Relaxed structures: BaPbZr2O6

Biaxial strain was applied to BaPbZr2O6 in the (001) plane. Positive strain is tensile. The atoms and the rest of the lattice relaxed, so that the only stress is the imposed one.

BaPbZr2O6 (P4/mmm), -1% biaxial strain in the (001) plane, relaxed in PBE (Quantum ESPRESSO):
{"group": "P4/mmm", "cell": {"a": 4.168, "c": 8.464}, "sites": [["Ba", "1d", 0.5, 0.5, 0.5], ["O", "1a", 0, 0, 0], ["O", "1b", 0, 0, 0.5], ["O", "4i", 0, 0.5, 0.2489], ["Pb", "1c", 0.5, 0.5, 0], ["Zr", "2g", 0, 0, 0.2474]]}

BaPbZr2O6 (P4/mmm), -0.5% biaxial strain in the (001) plane, relaxed in PBE (Quantum ESPRESSO):
{"group": "P4/mmm", "cell": {"a": 4.189, "c": 8.438}, "sites": [["Ba", "1d", 0.5, 0.5, 0.5], ["O", "1a", 0, 0, 0], ["O", "1b", 0, 0, 0.5], ["O", "4i", 0, 0.5, 0.2488], ["Pb", "1c", 0.5, 0.5, 0], ["Zr", "2g", 0, 0, 0.2474]]}

BaPbZr2O6 (P4/mmm), +0.5% biaxial strain in the (001) plane, relaxed in PBE (Quantum ESPRESSO):
{"group": "P4/mmm", "cell": {"a": 4.231, "c": 8.39}, "sites": [["Ba", "1d", 0.5, 0.5, 0.5], ["O", "1a", 0, 0, 0], ["O", "1b", 0, 0, 0.5], ["O", "4i", 0, 0.5, 0.2486], ["Pb", "1c", 0.5, 0.5, 0], ["Zr", "2g", 0, 0, 0.2474]]}

BaPbZr2O6 (P4/mmm), +1% biaxial strain in the (001) plane, relaxed in PBE (Quantum ESPRESSO):
{"group": "P4/mmm", "cell": {"a": 4.252, "c": 8.367}, "sites": [["Ba", "1d", 0.5, 0.5, 0.5], ["O", "1a", 0, 0, 0], ["O", "1b", 0, 0, 0.5], ["O", "4i", 0, 0.5, 0.2486], ["Pb", "1c", 0.5, 0.5, 0], ["Zr", "2g", 0, 0, 0.2474]]}

BaPbZr2O6 (P4/mmm), +1% biaxial strain in the (001) plane, other dimensions held, relaxed in PBE (Quantum ESPRESSO):
{"group": "P4/mmm", "cell": {"a": 4.252, "c": 8.414}, "sites": [["Ba", "1d", 0.5, 0.5, 0.5], ["O", "1a", 0, 0, 0], ["O", "1b", 0, 0, 0.5], ["O", "4i", 0, 0.5, 0.2486], ["Pb", "1c", 0.5, 0.5, 0], ["Zr", "2g", 0, 0, 0.2473]]}
